Relaxed structures: MgY2Te4

Films of MgY2Te4 with (010) faces were cut to different thicknesses. Each has the bulk's composition, and bare surfaces. Indices refer to the conventional cell of the ordered crystal (C2/m). The in-plane lattice was held at the bulk's, and all atoms relaxed.

MgY2Te4 (C2/m), relaxed in PBEsol:
{"group": "C2/m", "cell": {"a": 15.616, "b": 4.254, "c": 7.412, "beta": 117.9}, "sites": [["Mg", "2a", 0, 0, 0], ["Te", "4i", 0.114, 0, 0.4408], ["Te", "4i", 0.1256, 0.5, 0.9665], ["Y", "4i", 0.2405, 0.5, 0.7269]]}

MgY2Te4 (C2/m), relaxed in r2SCAN:
{"group": "C2/m", "cell": {"a": 15.823, "b": 4.327, "c": 7.562, "beta": 118.15}, "sites": [["Mg", "2a", 0, 0, 0], ["Te", "4i", 0.1158, 0, 0.4363], ["Te", "4i", 0.1277, 0.5, 0.9728], ["Y", "4i", 0.2373, 0.5, 0.7244]]}

The (010) surface of MgY2Te4 (C2/m), 4.3 Å film, relaxed in HSE06:
14
Lattice="13.912 0.0004 0 -0.0564 7.5465 0 0 0 15.1271" pbc="T T F"
Te 1.825 1.576 6.04
Te 12.03 5.971 6.04
Te 8.745 2.186 6.077
Te 5.111 5.361 6.077
Mg 0 0 7.543
Y 3.809 0.002 7.56
Y 3.119 3.771 7.568
Mg 6.928 3.773 7.584
Y 10.737 3.775 7.568
Y 10.046 7.545 7.56
Te 12.095 1.588 9.051
Te 5.102 2.197 9.087
Te 8.753 5.35 9.087
Te 1.761 5.959 9.051

The (010) surface of MgY2Te4 (C2/m), 4.3 Å film, relaxed in PBEsol:
14
Lattice="13.8012 -0.0005 0 -0.0564 7.4114 0 0 0 15.1271" pbc="T T F"
Te 1.815 1.548 6.016
Te 11.929 5.863 6.016
Te 8.677 2.147 6.055
Te 5.067 5.264 6.055
Mg 0 0 7.542
Y 3.776 0.002 7.559
Y 3.097 3.703 7.568
Mg 6.872 3.705 7.585
Y 10.648 3.707 7.568
Y 9.969 7.409 7.559
Te 11.996 1.558 9.073
Te 5.057 2.158 9.111
Te 8.688 5.253 9.111
Te 1.749 5.853 9.073

The (010) surface of MgY2Te4 (C2/m), 4.3 Å film, relaxed in r2SCAN:
14
Lattice="13.9535 0.0036 0 -0.0548 7.5606 0 0 0 15.1271" pbc="T T F"
Te 1.825 1.585 6.043
Te 12.074 5.98 6.043
Te 8.766 2.187 6.079
Te 5.133 5.377 6.079
Mg 0 0 7.543
Y 3.815 0.003 7.56
Y 3.134 3.779 7.567
Mg 6.949 3.782 7.584
Y 10.764 3.785 7.567
Y 10.084 7.562 7.56
Te 12.137 1.599 9.048
Te 1.762 5.966 9.048
Te 5.124 2.197 9.084
Te 8.774 5.367 9.084

The (010) surface of MgY2Te4 (C2/m), 6.4 Å film, relaxed in HSE06:
21
Lattice="13.912 0.0004 0 -0.0564 7.5465 0 0 0 17.2543" pbc="T T F"
Te 8.888 2.1 6.024
Te 4.967 5.447 6.024
Te 1.937 0.573 6.472
Te 11.918 6.974 6.472
Y 3.249 3.157 6.732
Y 10.606 4.39 6.732
Mg 6.928 3.773 6.888
Mg 0 0 8.627
Y 10.198 0.681 8.627
Te 5.357 2.002 8.627
Te 12.279 2.927 8.627
Te 1.577 4.62 8.627
Te 8.499 5.545 8.627
Y 3.658 6.865 8.627
Mg 6.928 3.773 10.366
Y 3.249 3.157 10.523
Y 10.606 4.39 10.523
Te 1.937 0.573 10.782
Te 11.918 6.974 10.782
Te 8.888 2.1 11.231
Te 4.967 5.447 11.231

The (010) surface of MgY2Te4 (C2/m), 6.4 Å film, relaxed in PBEsol:
21
Lattice="13.8012 -0.0005 0 -0.0564 7.4114 0 0 0 17.2543" pbc="T T F"
Te 8.826 2.003 6.056
Te 4.919 5.408 6.056
Te 1.905 0.552 6.466
Te 11.84 6.859 6.466
Y 3.232 3.11 6.747
Y 10.513 4.301 6.747
Mg 6.872 3.705 6.893
Mg 0 0 8.627
Y 10.14 0.66 8.627
Te 5.319 1.949 8.627
Te 12.217 2.891 8.627
Te 1.528 4.52 8.627
Te 8.426 5.462 8.627
Y 3.604 6.751 8.627
Mg 6.872 3.705 10.361
Y 3.232 3.11 10.507
Y 10.513 4.301 10.507
Te 1.905 0.552 10.788
Te 11.84 6.859 10.788
Te 8.826 2.003 11.198
Te 4.919 5.408 11.198

The (010) surface of MgY2Te4 (C2/m), 6.4 Å film, relaxed in r2SCAN:
21
Lattice="13.9535 0.0036 0 -0.0548 7.5606 0 0 0 17.2543" pbc="T T F"
Te 8.897 2.084 6.03
Te 5.002 5.48 6.03
Te 1.935 0.608 6.47
Te 11.963 6.956 6.47
Y 3.264 3.19 6.723
Y 10.634 4.374 6.723
Mg 6.949 3.782 6.892
Mg 0 0 8.627
Y 10.236 0.657 8.627
Te 5.371 2.022 8.627
Te 12.313 2.916 8.627
Te 1.586 4.649 8.627
Te 8.528 5.542 8.627
Y 3.663 6.907 8.627
Mg 6.949 3.782 10.363
Y 3.264 3.19 10.531
Y 10.634 4.374 10.531
Te 1.935 0.608 10.784
Te 11.963 6.956 10.784
Te 8.897 2.084 11.224
Te 5.002 5.48 11.224

The (010) surface of MgY2Te4 (C2/m), 8.5 Å film, relaxed in HSE06:
28
Lattice="13.912 0.0004 0 -0.0564 7.5465 0 0 0 19.3814" pbc="T T F"
Te 2.043 0.976 6.087
Te 8.723 1.986 6.087
Te 5.132 5.561 6.087
Te 11.813 6.571 6.087
Y 3.21 3.523 6.987
Y 10.645 4.024 6.987
Mg 6.928 3.773 7.296
Mg 0 0 7.758
Y 10.125 0.28 8.238
Y 3.731 7.266 8.238
Te 12.333 2.353 8.71
Te 1.522 5.194 8.71
Te 5.102 2.434 8.98
Te 8.754 5.113 8.98
Te 1.826 1.339 10.401
Te 12.03 6.208 10.401
Te 8.507 1.421 10.672
Te 5.349 6.126 10.672
Y 10.715 3.493 11.143
Y 3.141 4.053 11.143
Mg 6.928 3.773 11.624
Mg 0 0 12.085
Y 3.718 0.251 12.394
Y 10.138 7.296 12.394
Te 12.117 1.788 13.294
Te 4.885 2.798 13.295
Te 8.971 4.749 13.295
Te 1.739 5.759 13.294

The (010) surface of MgY2Te4 (C2/m), 8.5 Å film, relaxed in PBEsol:
28
Lattice="13.8012 -0.0005 0 -0.0564 7.4114 0 0 0 19.3814" pbc="T T F"
Te 2.005 0.935 6.112
Te 8.674 1.933 6.114
Te 5.071 5.478 6.114
Te 11.74 6.476 6.112
Y 3.188 3.436 7.041
Y 10.556 3.975 7.041
Mg 6.872 3.705 7.309
Mg 0 0 7.868
Y 10.076 0.288 8.258
Y 3.669 7.123 8.258
Te 12.266 2.352 8.754
Te 1.479 5.059 8.754
Te 5.079 2.376 9.031
Te 8.666 5.035 9.031
Te 1.794 1.33 10.351
Te 11.951 6.081 10.351
Te 8.408 1.353 10.627
Te 5.337 6.058 10.627
Y 10.598 3.417 11.123
Y 3.147 3.994 11.123
Mg 6.872 3.705 11.514
Mg 0 0 12.073
Y 3.684 0.269 12.34
Y 10.061 7.142 12.34
Te 12 1.772 13.267
Te 4.868 2.77 13.269
Te 8.877 4.641 13.269
Te 1.745 5.639 13.267

The (010) surface of MgY2Te4 (C2/m), 8.5 Å film, relaxed in r2SCAN:
28
Lattice="13.9535 0.0036 0 -0.0548 7.5606 0 0 0 19.3814" pbc="T T F"
Te 2.034 0.999 6.098
Te 8.729 1.959 6.082
Te 5.169 5.605 6.082
Te 11.865 6.566 6.098
Y 3.237 3.549 6.956
Y 10.661 4.015 6.956
Mg 6.949 3.782 7.269
Mg 0 0 7.774
Y 10.157 0.272 8.238
Y 3.742 7.292 8.238
Te 12.361 2.367 8.695
Te 1.538 5.197 8.695
Te 5.125 2.445 8.951
Te 8.774 5.119 8.951
Te 1.825 1.337 10.43
Te 12.074 6.227 10.43
Te 8.542 1.419 10.686
Te 5.357 6.145 10.686
Y 10.746 3.514 11.144
Y 3.153 4.05 11.144
Mg 6.949 3.782 11.607
Mg 0 0 12.112
Y 3.712 0.233 12.425
Y 10.187 7.331 12.425
Te 12.173 1.826 13.299
Te 4.915 2.784 13.283
Te 8.983 4.781 13.283
Te 1.725 5.738 13.299

The (010) surface of MgY2Te4 (C2/m), 10.6 Å film, relaxed in HSE06:
35
Lattice="13.912 0.0004 0 -0.0564 7.5465 0 0 0 21.5086" pbc="T T F"
Te 8.795 1.978 6.005
Te 5.061 5.569 6.005
Te 1.853 0.853 6.354
Te 12.002 6.694 6.354
Y 3.219 3.407 6.78
Y 10.637 4.14 6.78
Mg 6.928 3.773 7.002
Mg 0 0 8.438
Y 10.233 0.439 8.361
Y 3.622 7.108 8.361
Te 12.346 2.656 8.605
Te 1.51 4.891 8.605
Te 5.201 2.254 8.711
Te 8.655 5.293 8.711
Te 1.883 0.82 10.754
Te 8.67 1.596 10.754
Y 3.193 3.593 10.754
Mg 6.928 3.773 10.754
Y 10.663 3.954 10.754
Te 5.185 5.951 10.754
Te 11.973 6.727 10.754
Te 5.201 2.254 12.798
Te 8.655 5.293 12.798
Te 12.346 2.656 12.903
Te 1.51 4.891 12.903
Mg 0 0 13.071
Y 10.233 0.439 13.147
Y 3.622 7.108 13.147
Mg 6.928 3.773 14.507
Y 3.219 3.407 14.729
Y 10.637 4.14 14.729
Te 1.853 0.853 15.154
Te 12.002 6.694 15.154
Te 8.795 1.978 15.503
Te 5.061 5.569 15.503

The (010) surface of MgY2Te4 (C2/m), 10.6 Å film, relaxed in PBEsol:
35
Lattice="13.8012 -0.0005 0 -0.0564 7.4114 0 0 0 21.5086" pbc="T T F"
Te 8.737 1.884 6.062
Te 5.008 5.527 6.062
Te 1.818 0.836 6.376
Te 11.927 6.575 6.376
Y 3.201 3.355 6.828
Y 10.544 4.056 6.828
Mg 6.872 3.705 7.012
Y 10.188 0.417 8.4
Y 3.557 6.994 8.4
Mg 0 0 8.478
Te 5.177 2.198 8.739
Te 12.28 2.634 8.652
Te 1.465 4.777 8.652
Te 8.567 5.213 8.739
Te 1.845 0.834 10.754
Te 8.574 1.499 10.754
Y 3.212 3.554 10.754
Mg 6.872 3.705 10.754
Y 10.533 3.857 10.754
Te 5.171 5.912 10.754
Te 11.9 6.577 10.754
Te 5.177 2.198 12.77
Te 8.567 5.213 12.77
Te 12.28 2.634 12.856
Te 1.465 4.777 12.856
Mg 0 0 13.031
Y 10.188 0.417 13.108
Y 3.557 6.994 13.108
Mg 6.872 3.705 14.497
Y 3.201 3.355 14.68
Y 10.544 4.056 14.68
Te 1.818 0.836 15.132
Te 11.927 6.575 15.132
Te 8.737 1.884 15.446
Te 5.008 5.527 15.446

The (010) surface of MgY2Te4 (C2/m), 10.6 Å film, relaxed in r2SCAN:
35
Lattice="13.9535 0.0036 0 -0.0548 7.5606 0 0 0 21.5086" pbc="T T F"
Te 8.807 1.964 6.008
Te 5.091 5.601 6.008
Te 1.855 0.877 6.352
Te 12.044 6.688 6.352
Y 3.237 3.429 6.765
Y 10.662 4.135 6.765
Mg 6.949 3.782 6.994
Mg 0 0 8.436
Y 10.265 0.427 8.359
Y 3.634 7.138 8.359
Te 12.375 2.658 8.6
Te 1.523 4.907 8.6
Te 5.221 2.267 8.7
Te 8.677 5.298 8.7
Te 1.876 0.841 10.754
Te 8.695 1.591 10.754
Y 3.208 3.607 10.754
Mg 6.949 3.782 10.754
Y 10.691 3.957 10.754
Te 5.204 5.973 10.754
Te 12.022 6.723 10.754
Te 5.221 2.267 12.808
Te 8.677 5.298 12.808
Te 12.375 2.658 12.909
Te 1.523 4.907 12.909
Mg 0 0 13.072
Y 10.265 0.427 13.15
Y 3.634 7.138 13.15
Mg 6.949 3.782 14.514
Y 3.237 3.429 14.744
Y 10.662 4.135 14.744
Te 1.855 0.877 15.157
Te 12.044 6.688 15.157
Te 8.807 1.964 15.501
Te 5.091 5.601 15.501
